Relaxed structures: InGa2AlO6

In InGa2AlO6, every In atom was replaced by Sc, Gd or Lu. Each began in the structure of InGa2AlO6, and the atoms and the lattice relaxed within its symmetry.

ScGa2AlO6 (Cm), relaxed in PBE (VASP):
{"group": "Cm", "cell": {"a": 12.659, "b": 3.108, "c": 5.897, "beta": 102.96}, "sites": [["Al", "2a", 0.4119, 0.5, 0.2099], ["Ga", "2a", 0.0933, 0, 0.796], ["Ga", "2a", 0.1529, 0.5, 0.3107], ["O", "2a", 0.0117, 0.5, 0.7469], ["O", "2a", 0.1585, 0, 0.1105], ["O", "2a", 0.1696, 0, 0.5561], ["O", "2a", 0.327, 0.5, 0.419], ["O", "2a", 0.3423, 0.5, 0.9118], ["O", "2a", 0.4883, 0, 0.2541], ["Sc", "2a", 0.3444, 0, 0.6849]]}

GdGa2AlO6 (Cm), spin-polarized, relaxed in PBE (VASP):
{"group": "Cm", "cell": {"a": 12.878, "b": 3.224, "c": 6.077, "beta": 102.09}, "sites": [["Al", "2a", 0.0888, 0, 0.7944], ["Ga", "2a", 0.3535, 0, 0.6918], ["Ga", "2a", 0.3972, 0.5, 0.1941], ["Gd", "2a", 0.1495, 0.5, 0.3257], ["O", "2a", 0.0167, 0.5, 0.7403], ["O", "2a", 0.1571, 0, 0.0776], ["O", "2a", 0.1793, 0, 0.6057], ["O", "2a", 0.3359, 0.5, 0.4518], ["O", "2a", 0.3501, 0.5, 0.8816], ["O", "2a", 0.4718, 0, 0.237]]}

LuGa2AlO6 (Cm), relaxed in PBE (VASP) (doubtful):
{"group": "Cm", "cell": {"a": 12.78, "b": 3.168, "c": 5.974, "beta": 102.74}, "sites": [["Al", "2a", 0.4119, 0.5, 0.2086], ["Ga", "2a", 0.0969, 0, 0.7994], ["Ga", "2a", 0.1492, 0.5, 0.3082], ["Lu", "2a", 0.3463, 0, 0.6807], ["O", "2a", 0.0189, 0.5, 0.7529], ["O", "2a", 0.1549, 0, 0.114], ["O", "2a", 0.1671, 0, 0.552], ["O", "2a", 0.3258, 0.5, 0.4104], ["O", "2a", 0.3426, 0.5, 0.918], ["O", "2a", 0.4864, 0, 0.2558]]}

GdGa2AlO6 (Cm), held on the lattice of InGa2AlO6, spin-polarized, relaxed in PBE (VASP):
{"group": "Cm", "cell": {"a": 12.739, "b": 3.139, "c": 5.962, "beta": 102.75}, "sites": [["Al", "2a", 0.4092, 0.5, 0.2066], ["Ga", "2a", 0.1076, 0, 0.8052], ["Ga", "2a", 0.1482, 0.5, 0.3084], ["Gd", "2a", 0.3522, 0, 0.6815], ["O", "2a", 0.0286, 0.5, 0.7599], ["O", "2a", 0.1545, 0, 0.1183], ["O", "2a", 0.1645, 0, 0.5435], ["O", "2a", 0.321, 0.5, 0.3986], ["O", "2a", 0.3307, 0.5, 0.9257], ["O", "2a", 0.4835, 0, 0.2521]]}
